NaBeAs (P-6m2)

The starting structure is a calculated one from the Alexandria database (agm001270587).

How was it computed?
We optimised the atoms and lattice with plane-wave HSE06 in VASP, keeping the symmetry. For comparison we relaxed it with r2SCAN (VASP) and the machine-learned potential PET-MAD-S 1.6.

Computing times, on virtual CPUs of a shared AMD EPYC server
Method | k-points | One run
HSE06 (VASP) | 6×6×5 | not given
r2SCAN (VASP) | 11×11×8 | not given
TASK (VASP) | 11×11×8 | not given
SCAN (GPAW) | 11×11×8 | 2.3 min on 2 CPUs
MN12-SX (VASP) | 6×6×5 | not given
PET-MAD-S 1.6 | n/a | under 1 s on 1 CPU
One run is the wall time to compute the 3-atom cell from scratch, at fixed geometry with those k-points, plus any analysis of its bands, orbitals and charges, which differs between methods. Semilocal runs correct the energies, forces and stresses of HSE06 (VASP) for a coarse k-mesh, and a single run's time leaves them out.

Where are the atoms?
data_NaBeAs
_symmetry_space_group_name_H-M 'P-6m2'
_symmetry_Int_Tables_number 187
_cell_length_a 3.795
_cell_length_b 3.795
_cell_length_c 4.583
_cell_angle_alpha 90
_cell_angle_beta 90
_cell_angle_gamma 120
loop_
_atom_site_label
_atom_site_fract_x
_atom_site_fract_y
_atom_site_fract_z
Be1 0.3333 0.6667 0.5
Na1 0 0 0
As1 0.6667 0.3333 0.5

What does the calculation predict?
Property | HSE06 | r2SCAN | PET-MAD-S 1.6
Band gap (eV) | 1.08 | 0.89 | n/a
Formation energy (eV/atom) | −0.474 | −0.518 | −0.517
Volume per atom (Å³) | 19.05 | 18.96 | 19.01
Bulk modulus (GPa) | n/a | n/a | 45
Harmonic-mean hole mass (m_e) | n/a | 0.54 | n/a

In HSE06 the gap is indirect; the valence edge is mainly As p. PBEsol+D3(BJ) in the program Quantum ESPRESSO disagrees on the band gap, giving 0.32 eV. TASK in the program VASP disagrees on the band gap, giving 1.50 eV.

What has been measured?
A sample of this composition has been made, with a cell that fits P63/mmc (Tiburtius et al., 1977).

What is known of its stability?
At 0 K, PBEsol in the program GPAW finds no imaginary vibration at the zone centre.